Relaxed structures from a DFT study of Si on Ge's site in GeO2 (P42/mnm)

They can include metastable forms and reference structures, such as a clean host or a free molecule. Learned potentials proposed many of the starting structures, and made any amorphous part.

A periodic cell (Ge31O64Si, charge +1, net moment 1 μB), relaxed in DD-RSH-CAM:
96
Lattice="0 8.8233 -5.7402 8.8233 0 -5.7402 -8.8233 0 -5.7402" pbc="T T T"
O 0.809 7.993 -15.881
O -1.35 7.475 -14.362
O 3.037 7.483 -14.366
O 0.863 3.537 -12.903
O -0.839 5.26 -12.922
Ge -2.197 6.629 -12.914
Ge 2.198 6.626 -12.921
O -3.566 7.986 -12.922
O 0.851 7.98 -12.933
O 5.259 7.968 -12.914
O -1.349 3.061 -11.482
Ge -4.405 4.42 -11.482
Ge 0 4.425 -11.482
O -3.045 5.781 -11.482
O 1.353 5.768 -11.482
O -5.764 7.476 -11.482
O -1.348 7.477 -11.482
O 3.05 7.47 -11.482
Ge 4.404 8.821 -11.482
O -0.833 0.811 -10.141
Ge -2.208 2.203 -10.058
O 0.862 3.537 -10.06
O -5.253 5.275 -10.05
Ge -6.622 6.618 -10.058
Ge 2.265 2.268 -9.979
O -3.55 3.572 -10.05
O 5.26 3.564 -10.046
O -0.839 5.26 -10.042
O 3.562 5.262 -10.046
Ge -2.196 6.629 -10.049
Ge 2.198 6.626 -10.042
Ge 6.614 6.616 -10.038
O -3.566 7.986 -10.041
O 0.851 7.98 -10.03
O 5.259 7.969 -10.049
Ge 0.004 0.006 -8.646
Ge 4.406 0 -8.607
O -3.053 1.351 -8.619
O 1.363 1.365 -8.624
O -1.343 3.039 -8.625
O -5.747 3.079 -8.645
O 3.077 3.079 -8.578
Ge -4.391 4.434 -8.621
Ge -0.002 4.408 -8.606
Ge 4.432 4.434 -8.602
O -7.475 5.773 -8.619
O -3.049 5.777 -8.617
O 1.349 5.772 -8.604
O 5.775 5.777 -8.606
O -1.351 7.475 -8.602
O 3.037 7.483 -8.598
O -5.288 0.864 -7.164
O -0.845 0.853 -7.193
O 3.554 0.85 -7.178
Ge -2.199 2.2 -7.181
Ge 2.203 2.205 -7.162
Ge 6.616 2.203 -7.165
Ge -6.558 2.267 -7.245
O -3.563 3.564 -7.177
O 0.848 3.556 -7.178
O 5.273 3.572 -7.173
O -5.261 5.262 -7.177
O -0.857 5.261 -7.174
O 3.571 5.275 -7.173
Ge -2.209 6.616 -7.185
Ge 2.201 6.618 -7.165
O 0.808 7.993 -7.082
Ge -4.4 0.002 -5.742
Ge 0 0.002 -5.742
O -7.536 1.289 -5.741
O -3.057 1.355 -5.742
O 1.351 1.353 -5.742
O 5.753 1.362 -5.742
O -5.79 3.036 -5.742
O -1.355 3.051 -5.742
O 3.055 3.057 -5.742
Ge -4.393 4.433 -5.742
Ge -0.004 4.406 -5.742
O -3.046 5.779 -5.742
O 1.36 5.755 -5.742
O -1.345 7.48 -5.742
Si -0.125 8.701 -5.742
O -5.288 0.865 -4.32
O -0.845 0.853 -4.29
O 3.554 0.85 -4.306
Ge -2.199 2.2 -4.302
Ge 2.203 2.204 -4.321
O 0.848 3.556 -4.305
O -0.857 5.261 -4.309
Ge 4.406 0 -2.877
O -3.053 1.351 -2.864
O 1.363 1.365 -2.859
O -1.342 3.039 -2.858
Ge -0.001 4.408 -2.877
Ge 0.004 0.006 -2.837
O -0.832 0.811 -1.342
